Sc3HfTi2P6 (C2/m)

Sc3HfTi2P6 was built from ScHfP2 (R-3m) by replacing 66.7% of the Hf by Zr in an ordered pattern, then replacing Zr by Ti.

How was it computed?
Structure relaxed by r2SCAN in a DFT program. Relaxed separately: the hybrid HSE06 and PBEsol.

Computing times, on virtual CPUs of a shared Intel Xeon server
Method | k-points | One run
r2SCAN | 6×6×6 | 2 min on 2 CPUs
PBEsol | 6×6×6 | 2.2 min on 1 CPU
HSE06 | 6×6×6 | 2.5 min on 8 CPUs
One run is the wall time to compute the 12-atom cell from scratch, at fixed geometry with those k-points, plus any analysis of its bands, orbitals and charges, which differs between methods.

The formation energy's elemental references include orthorhombic P. HSE06 tends to make a metal's bands too wide and its moments too large, so a GGA is often nearer to measurement. The density of states is a broadened average over interpolated bands, and can be 20% or more from the value at the Fermi level itself.

Where are the atoms?
data_Sc3HfTi2P6
_symmetry_space_group_name_H-M 'C2/m'
_symmetry_Int_Tables_number 12
_cell_length_a 6.332
_cell_length_b 10.962
_cell_length_c 6.385
_cell_angle_alpha 90
_cell_angle_beta 109.35
_cell_angle_gamma 90
loop_
_atom_site_label
_atom_site_fract_x
_atom_site_fract_y
_atom_site_fract_z
P1 0.25 0.17 0.2595
P2 0.2398 0 0.7388
Sc1 0 0.3355 0
Sc2 0 0 0
Ti1 0 0.1665 0.5
Hf1 0 0.5 0.5

What is known of its stability?
At 0 K, PBEsol finds no imaginary vibration at the zone centre.

What does the calculation predict?
Property | Method and value
Formation energy (eV/atom) | r2SCAN gives −1.501, HSE06 gives −1.485, PBEsol gives −1.404
Volume per atom (Å³) | r2SCAN gives 17.43, HSE06 gives 17.20, PBEsol gives 16.84
Density of states within 0.4 eV of E_F (states/eV per atom) | r2SCAN gives 0.43, HSE06 gives 0.36, PBEsol gives 0.42
Highest phonon at Γ (cm⁻¹) | PBEsol gives 378

It has no band gap in r2SCAN. It has none in HSE06 either.